Relaxed structures: LaIrSi3

In LaIrSi3, every Ir atom was replaced by Ru or Rh. Each began in the structure of LaIrSi3, and the atoms and the lattice relaxed within its symmetry.

LaRuSi3 (I4mm), relaxed in LDA (VASP):
{"group": "I4mm", "cell": {"a": 4.214, "c": 9.861}, "sites": [["La", "2a", 0, 0, 0.9987], ["Ru", "2a", 0, 0, 0.654], ["Si", "2a", 0, 0, 0.4167], ["Si", "4b", 0, 0.5, 0.26]]}

LaRhSi3 (I4mm), relaxed in LDA (VASP):
{"group": "I4mm", "cell": {"a": 4.224, "c": 9.749}, "sites": [["La", "2a", 0, 0, 0.9997], ["Rh", "2a", 0, 0, 0.6539], ["Si", "2a", 0, 0, 0.4122], ["Si", "4b", 0, 0.5, 0.2618]]}
